Crystal record: TaNbAl6 (Cmmm)

The starting structure is that of TaAl3 (I4/mmm), with 1/2 of the Ta replaced by Nb in one ordered arrangement.

Structure relaxed by PBEsol in our DFT code. Relaxed separately: the machine-learned potential MACE-MPA-0.

Computing times, on virtual CPUs of a shared Intel Xeon (Granite Rapids) server
Method | k-points | One run
PBEsol (our DFT code) | 8×8×7 | 46 s on 1 CPU
LAK (VASP) | 8×8×7 | not given
MACE-MPA-0 | n/a | under 1 s on 1 CPU
One run is the wall time to compute the 8-atom cell from scratch, at fixed geometry with those k-points, plus any analysis of its bands, orbitals and charges, which differs between methods.

The density of states is a broadened average over interpolated bands, and can be 20% or more from the value at the Fermi level itself. The k-mesh alone can make changes of about 3% in the density of states, so its trend here is hardly resolved.

data_TaNbAl6
_symmetry_space_group_name_H-M 'Cmmm'
_symmetry_Int_Tables_number 65
_cell_length_a 5.411
_cell_length_b 8.535
_cell_length_c 5.411
_cell_angle_alpha 90
_cell_angle_beta 90
_cell_angle_gamma 90
loop_
_atom_site_label
_atom_site_fract_x
_atom_site_fract_y
_atom_site_fract_z
Al1 0 0.5 0
Al2 0.25 0.25 0.2498
Al3 0 0 0.5
Nb1 0 0.5 0.5
Ta1 0 0 0

Formation energy (eV/atom): PBEsol gives −0.378, MACE-MPA-0 gives −0.390
Volume per atom (Å³): PBEsol gives 15.62, MACE-MPA-0 gives 15.33
Bulk modulus (GPa): PBEsol gives 137, MACE-MPA-0 gives 161
Density of states at E_F (states/eV per atom): PBEsol gives 0.14
Shear modulus (GPa): PBEsol gives 110, MACE-MPA-0 gives 117
Debye temperature from elasticity (K): PBEsol gives 573, MACE-MPA-0 gives 590
Highest phonon at Γ (cm⁻¹): PBEsol gives 397, MACE-MPA-0 gives 376

It has no band gap in PBEsol, and the states at the Fermi level are mainly Nb d and Ta d.

At 0 K, PBEsol finds no imaginary vibration at the zone centre.